Relaxed structures: MgS

The crystal structure of MgS was changed from P42/mnm to rocksalt or zinc blende. The composition was held, and the atoms and the lattice relaxed within each structure's symmetry.

MgS (P42/mnm), relaxed in r2SCAN+D3(BJ) (GPAW):
{"group": "P4_2/mnm", "cell": {"a": 6.77, "c": 4.064}, "sites": [["Mg", "4f", 0.1732, 0.1732, 0], ["S", "4g", 0.1896, 0.8104, 0]]}

MgS (Fm-3m), relaxed in r2SCAN+D3(BJ) (GPAW):
{"group": "Fm-3m", "cell": {"a": 5.172}, "sites": [["Mg", "4a", 0, 0, 0], ["S", "4b", 0, 0, 0.5]]}

MgS (F-43m), relaxed in r2SCAN+D3(BJ) (GPAW):
{"group": "F-43m", "cell": {"a": 5.635}, "sites": [["Mg", "4a", 0, 0, 0], ["S", "4c", 0.25, 0.25, 0.25]]}
